Tetragonal Sr2RhZnN from first principles

The starting structure is a calculated one from the Alexandria database (agm001620439).

How was it computed?
The geometry is from r2SCAN (our DFT code, 500 eV cutoff) under symmetry constraints. Values from the hybrid HSE06 (our DFT code) follow a separate relaxation.

Computing times, on virtual CPUs of a shared AMD EPYC server
Method | k-points | One run
r2SCAN (our DFT code) | 7×7×10 | 43 s on 1 CPU
rSCAN (VASP) | 7×7×10 | not given
HSE06 (our DFT code) | 6×6×8 | 29 s on 4 CPUs
One run is the wall time to compute the 5-atom cell from scratch, at fixed geometry with those k-points, plus any analysis of its bands, orbitals and charges, which differs between methods.

The plasma energy is the unscreened one, from the bands' slopes on the Fermi surface, which was sampled on a fine grid of its own, and not on the k-mesh. It is not the plasmon's energy, which is shifted by transitions between bands. Among metals that have been measured, Drude fits to optical data mostly come within 10% of such values for simple and noble metals. They are up to about 40% lower for transition metals and their compounds, and lower still for strongly correlated ones. The mean over directions is a root mean square. The resistivity is only the part that phonons cause in a perfect, ordered crystal, by the Boltzmann equation with harmonic phonons and no thermal expansion. In tests, half of 74 compounds measured 1.1 to 2 times r2SCAN's value, or 1.2 to 2.1 times PBEsol's, in part from their defects. A quarter measured more, carbides often several times as much, and a few about a third less than was computed. The mean over directions is the inverse of the mean conductivity, and is near a polycrystal's value. HSE06 tends to make a metal's bands too wide and its moments too large, so a GGA is often nearer to measurement.

Where are the atoms?
The crystal is tetragonal (P4/mmm). Its primitive cell in extended XYZ format, in Å:
5
Lattice="5.3777 0 0 0 5.3777 0 0 0 3.8058" pbc="T T T"
N 0 0 1.903
Zn 2.689 2.689 0
Sr 0 2.689 1.903
Sr 2.689 0 1.903
Rh 0 0 0

What does the calculation predict?
Method | Formation energy (eV/atom) | Volume per atom (Å³) | Resistivity from phonons at 300 K (mean over directions), in μΩ cm | Drude plasma energy (mean over directions), in eV
r2SCAN | −0.485 | 22.01 | 14.6 | 4.10
HSE06 | −0.412 | 22.16 | n/a | n/a

It has no band gap in r2SCAN. It has none in HSE06 either.

What is known of its stability?
At 0 K, r2SCAN finds no imaginary vibration in a supercell of 80 atoms, though local-orbital vdW-DF-cx in the program SIESTA finds it unstable, with imaginary vibration at the zone centre (down to 26i cm⁻¹).